Computed properties of Mg2Ge2S3Te3 (Cm)

This crystal was derived from Mg2Ge2Se3Te3 (Cm; itself made from Sb2Te3 by substitution) by replacing Se by S.

We optimised the atoms and lattice with plane-wave r2SCAN in VASP, keeping the symmetry. For comparison we relaxed it with PBEsol (VASP) and the machine-learned potential MACE-MPA-0.

Computing times, on virtual CPUs of a shared Intel Xeon server
Method | k-points | One run
r2SCAN (VASP) | 7×4×7 | not given
r2SCAN (GPAW) | 7×4×7 | 7.9 min on 8 CPUs
PBEsol (VASP) | 7×4×7 | not given
r2SCAN+rVV10 (VASP) | 7×4×7 | not given
HSE03 (VASP) | 4×2×4 | not given
MACE-MPA-0 | n/a | under 1 s on 1 CPU
One run is the wall time to compute the 10-atom cell from scratch, at fixed geometry with those k-points, plus any analysis of its bands, orbitals and charges, which differs between methods.

An atom moved by 1.4 Å as the cell relaxed, so its bonds may not be those that it was built with. A machine-learned potential finds that this structure, once disturbed, distorts and gains at least 37 meV per atom. The formation energy's elemental references include the S8 molecule. The density of states is a broadened average over interpolated bands, and can be 20% or more from the value at the Fermi level itself.

Property | r2SCAN | PBEsol | MACE-MPA-0
Formation energy (eV/atom) | −0.453 | −0.404 | −0.434
Volume per atom (Å³) | 25.96 | 24.40 | 26.35
Bulk modulus (GPa) | n/a | n/a | 25
Density of states within 0.4 eV of E_F (states/eV per atom) | 0.26 | 0.27 | n/a

It has no band gap in r2SCAN, and the states at the Fermi level are mainly Te p and S p.

At 0 K, MACE-MPA-0 finds no imaginary vibration in a supercell of 20 atoms.

The crystal is monoclinic (Cm). Its primitive cell in fractional coordinates:
a, b, c = 3.828, 7.598, 9.169 Å; α, β, γ = 84.57°, 102.05°, 90°
Mg 0.5905 0.0976 0.181
Mg 0.1344 0.4803 0.2687
Ge 0.9291 0.3359 0.8582
Ge 0.3734 0.9252 0.7468
S 0.1689 0.1762 0.3378
S 0.9932 0.0652 0.9864
S 0.8081 0.8141 0.6163
Te 0.3243 0.3044 0.6486
Te 0.6659 0.7327 0.3317
Te 0.5122 0.5683 0.0244